Relaxed structures: GaAl2PAs2

In GaAl2PAs2, every As atom was replaced by N or Sb. Each began in the structure of GaAl2PAs2, and the atoms and the lattice relaxed within its symmetry.

GaAl2PAs2 (Cm), relaxed in PBEsol (VASP):
{"group": "Cm", "cell": {"a": 13.139, "b": 3.964, "c": 5.6, "beta": 115.21}, "sites": [["Al", "2a", 0.3334, 0, 0.322], ["Al", "2a", 0.4956, 0.5, 0.0013], ["As", "2a", 0.1674, 0, 0.4174], ["As", "2a", 0.4995, 0, 0.7488], ["Ga", "2a", 0.1711, 0.5, 0.6767], ["P", "2a", 0.3329, 0.5, 0.0839]]}

GaAl2PAs2 (Cm), relaxed in PBE (GPAW):
{"group": "Cm", "cell": {"a": 13.294, "b": 4.01, "c": 5.666, "beta": 115.18}, "sites": [["Al", "2a", 0.0047, 0, 0.9988], ["Al", "2a", 0.1662, 0.5, 0.6779], ["As", "2a", 0.0015, 0.5, 0.2506], ["As", "2a", 0.3326, 0.5, 0.5857], ["Ga", "2a", 0.3291, 0, 0.3237], ["P", "2a", 0.1659, 0, 0.9132]]}

GaAl2PAs2 (Cm), relaxed in BLYP+D3 (SIESTA):
{"group": "Cm", "cell": {"a": 13.365, "b": 4.032, "c": 5.696, "beta": 115.19}, "sites": [["Al", "2a", 0.3337, 0, 0.322], ["Al", "2a", 0.4954, 0.5, 0.001], ["As", "2a", 0.1675, 0, 0.4144], ["As", "2a", 0.4983, 0, 0.7493], ["Ga", "2a", 0.1709, 0.5, 0.6768], ["P", "2a", 0.3341, 0.5, 0.0865]]}

GaAl2PN2 (Cm), relaxed in PBE (GPAW):
{"group": "Cm", "cell": {"a": 11.235, "b": 3.399, "c": 4.798, "beta": 114.51}, "sites": [["Al", "2a", 0.0217, 0, 0.0554], ["Al", "2a", 0.3329, 0, 0.2622], ["Ga", "2a", 0.1458, 0.5, 0.6747], ["N", "2a", 0.0019, 0.5, 0.243], ["N", "2a", 0.1615, 0, 0.9273], ["P", "2a", 0.3362, 0.5, 0.5874]]}

GaAl2PN2 (Cm), relaxed in BLYP+D3 (SIESTA):
{"group": "Cm", "cell": {"a": 11.271, "b": 3.402, "c": 4.811, "beta": 114.58}, "sites": [["Al", "2a", 0.0213, 0, 0.0534], ["Al", "2a", 0.3329, 0, 0.2646], ["Ga", "2a", 0.1468, 0.5, 0.6736], ["N", "2a", 0.0018, 0.5, 0.2442], ["N", "2a", 0.1617, 0, 0.9271], ["P", "2a", 0.3356, 0.5, 0.5871]]}

GaAl2PSb2 (Cm), relaxed in PBE (GPAW):
{"group": "Cm", "cell": {"a": 14.012, "b": 4.224, "c": 5.971, "beta": 115.12}, "sites": [["Al", "2a", 0.3339, 0, 0.3], ["Al", "2a", 0.4863, 0.5, 0.0044], ["Ga", "2a", 0.1793, 0.5, 0.695], ["P", "2a", 0.3336, 0.5, 0.0875], ["Sb", "2a", 0.1688, 0, 0.4164], ["Sb", "2a", 0.4981, 0, 0.7466]]}

GaAl2PSb2 (Cm), relaxed in BLYP+D3 (SIESTA):
{"group": "Cm", "cell": {"a": 14.125, "b": 4.264, "c": 6.02, "beta": 115.15}, "sites": [["Al", "2a", 0.3338, 0, 0.2998], ["Al", "2a", 0.4867, 0.5, 0.0044], ["Ga", "2a", 0.1791, 0.5, 0.6954], ["P", "2a", 0.3338, 0.5, 0.087], ["Sb", "2a", 0.1691, 0, 0.4167], ["Sb", "2a", 0.4974, 0, 0.7467]]}

GaAl2PSb2 (Cm), held on the lattice of GaAl2PAs2, relaxed in PBEsol (VASP):
{"group": "Cm", "cell": {"a": 13.139, "b": 3.964, "c": 5.6, "beta": 115.21}, "sites": [["Al", "2a", 0.3341, 0, 0.2972], ["Al", "2a", 0.4849, 0.5, 0.0048], ["Ga", "2a", 0.1811, 0.5, 0.6972], ["P", "2a", 0.3317, 0.5, 0.09], ["Sb", "2a", 0.1688, 0, 0.4161], ["Sb", "2a", 0.4995, 0, 0.7448]]}

GaAl2PSb2 (Cm), held on the lattice of GaAl2PAs2, relaxed in PBE (GPAW):
{"group": "Cm", "cell": {"a": 13.295, "b": 4.01, "c": 5.667, "beta": 115.18}, "sites": [["Al", "2a", 0.0144, 0, 0.9952], ["Al", "2a", 0.1658, 0.5, 0.7019], ["Ga", "2a", 0.3201, 0, 0.3043], ["P", "2a", 0.1668, 0, 0.9081], ["Sb", "2a", 0.0017, 0.5, 0.2547], ["Sb", "2a", 0.3311, 0.5, 0.5857]]}

GaAl2PSb2 (Cm), held on the lattice of GaAl2PAs2, relaxed in BLYP+D3 (SIESTA):
{"group": "Cm", "cell": {"a": 13.366, "b": 4.032, "c": 5.696, "beta": 115.19}, "sites": [["Al", "2a", 0.3339, 0, 0.2972], ["Al", "2a", 0.4857, 0.5, 0.0047], ["Ga", "2a", 0.1803, 0.5, 0.6976], ["P", "2a", 0.3332, 0.5, 0.0905], ["Sb", "2a", 0.169, 0, 0.415], ["Sb", "2a", 0.4979, 0, 0.7449]]}
